Relaxed structures: MnAu14Ge

One point defect at a time was put into MnAu14Ge: Au vacancy (site 4 of 7); Au vacancy (site 5 of 7). The perfect cell has 32 atoms. Its lattice was held, and the atoms relaxed.

MnAu14Ge (Amm2), spin-polarized, relaxed in PBEsol:
{"group": "Amm2", "cell": {"a": 9.359, "b": 5.812, "c": 9.942}, "sites": [["Au", "2b", 0.5, 0, 0.342], ["Au", "2b", 0.5, 0, 0.8427], ["Au", "4c", 0.2456, 0, 0.1704], ["Au", "4c", 0.2517, 0, 0.672], ["Au", "4d", 0, 0.2476, 0.7471], ["Au", "4e", 0.5, 0.2489, 0.0911], ["Au", "8f", 0.243, 0.2483, 0.9234], ["Ge", "2a", 0, 0, 0.496], ["Mn", "2a", 0, 0, 0.0008]]}

A neutral Au vacancy (site 4 of 7) in MnAu14Ge (Amm2), 32-atom cell, spin-polarized, relaxed in PBEsol:
31
Lattice="0 -5.8124 0 9.3589 0 0 0 0 9.9421" pbc="T T T"
Au 4.664 -4.369 0.887
Au 4.664 -1.444 0.887
Au 2.346 -2.906 1.704
Au 6.983 -2.906 1.73
Au 2.294 0 1.683
Au 7.06 0 1.694
Au 0.007 -4.347 2.465
Au 0.007 -1.465 2.465
Au 4.662 -2.906 3.416
Au 4.676 0 3.403
Au 7.114 -4.362 4.227
Au 7.114 -1.45 4.227
Au 2.269 -4.37 4.263
Au 2.269 -1.442 4.263
Mn 0.006 -2.906 4.999
Ge 0.128 0 5.056
Au 4.616 -4.374 5.876
Au 4.616 -1.439 5.876
Au 2.304 -2.906 6.667
Au 7.049 -2.906 6.669
Au 6.97 0 6.701
Au 0.042 -4.399 7.403
Au 0.042 -1.413 7.403
Au 4.606 0 8.328
Au 4.672 -2.906 8.351
Au 2.275 -4.393 9.114
Au 2.275 -1.419 9.114
Au 7.085 -4.362 9.181
Au 7.085 -1.45 9.181
Ge 0.045 -2.906 9.872
Mn 0.005 0 9.928

A neutral Au vacancy (site 4 of 7) in MnAu14Ge (Amm2), 32-atom cell, spin-polarized, relaxed in r2SCAN:
31
Lattice="0 -5.8618 0 9.3877 0 0 0 0 10.1614" pbc="T T T"
Au 4.672 -4.406 0.907
Au 4.672 -1.456 0.907
Au 2.298 0 1.721
Au 7.072 0 1.73
Au 2.353 -2.931 1.758
Au 6.972 -2.931 1.803
Au 9.385 -4.377 2.48
Au 9.385 -1.485 2.48
Au 4.661 -2.931 3.514
Au 4.689 0 3.478
Au 7.165 -4.409 4.331
Au 7.165 -1.453 4.331
Au 2.256 -4.411 4.367
Au 2.256 -1.451 4.367
Mn 0.006 -2.931 5.115
Ge 0.156 0 5.232
Au 4.626 -4.418 6.001
Au 4.626 -1.444 6.001
Au 2.327 -2.931 6.814
Au 7.063 -2.931 6.809
Au 6.967 0 6.871
Au 0.049 -4.445 7.557
Au 0.049 -1.417 7.557
Au 4.694 -2.931 8.529
Au 4.614 0 8.506
Au 2.288 -4.43 9.317
Au 2.288 -1.432 9.317
Au 7.113 -4.392 9.4
Au 7.113 -1.47 9.4
Ge 0.077 -2.931 9.964
Mn 0.005 0 10.155

A neutral Au vacancy (site 5 of 7) in MnAu14Ge (Amm2), 32-atom cell, spin-polarized, relaxed in PBEsol:
31
Lattice="0 -5.8124 0 9.3589 0 0 0 0 9.9421" pbc="T T T"
Mn 0 -5.78 0.016
Au 4.679 -4.375 0.886
Au 4.679 -1.459 0.891
Au 2.344 -2.916 1.692
Au 7.015 -2.916 1.692
Au 2.301 -0.012 1.692
Au 7.057 -0.012 1.692
Au 0 -4.361 2.48
Au 0 -1.482 2.46
Au 4.679 -2.912 3.403
Au 4.679 -0.006 3.396
Au 2.27 -4.346 4.225
Au 7.089 -4.346 4.225
Au 2.263 -1.463 4.22
Au 7.096 -1.463 4.22
Ge 0 -5.767 5.039
Mn 0 -2.88 5.032
Au 4.679 -4.379 5.874
Au 4.679 -1.463 5.883
Au 2.259 -2.889 6.681
Au 7.1 -2.889 6.681
Au 2.246 -0.04 6.69
Au 7.113 -0.04 6.69
Au 0 -4.308 7.476
Au 4.679 -0.031 8.346
Au 4.679 -2.915 8.362
Au 2.199 -1.449 9.131
Au 7.16 -1.449 9.131
Au 2.284 -4.393 9.164
Au 7.075 -4.393 9.164
Ge 0 -2.803 9.809

A neutral Au vacancy (site 5 of 7) in MnAu14Ge (Amm2), 32-atom cell, spin-polarized, relaxed in r2SCAN:
31
Lattice="0 -5.8618 0 9.3877 0 0 0 0 10.1614" pbc="T T T"
Mn 0 -5.758 0.059
Au 4.694 -4.436 0.897
Au 4.694 -1.492 0.903
Au 2.358 -2.996 1.731
Au 7.03 -2.996 1.731
Au 2.308 -0.048 1.733
Au 7.08 -0.048 1.733
Au 0 -1.609 2.405
Au 0 -4.502 2.663
Au 4.694 -5.857 3.466
Au 4.694 -2.899 3.479
Au 2.309 -4.346 4.335
Au 7.079 -4.346 4.335
Au 2.22 -1.445 4.313
Au 7.168 -1.445 4.313
Ge 0 -5.798 5.182
Mn 0 -2.894 5.161
Au 4.694 -4.412 6.001
Au 4.694 -1.464 6.005
Au 2.28 -2.891 6.832
Au 7.108 -2.891 6.832
Au 2.247 -0.03 6.839
Au 7.141 -0.03 6.839
Au 0 -4.316 7.632
Au 4.694 -2.942 8.549
Au 4.694 -0.045 8.521
Au 2.186 -1.448 9.322
Au 7.202 -1.448 9.322
Au 2.296 -4.433 9.365
Au 7.092 -4.433 9.365
Ge 0 -2.778 9.926
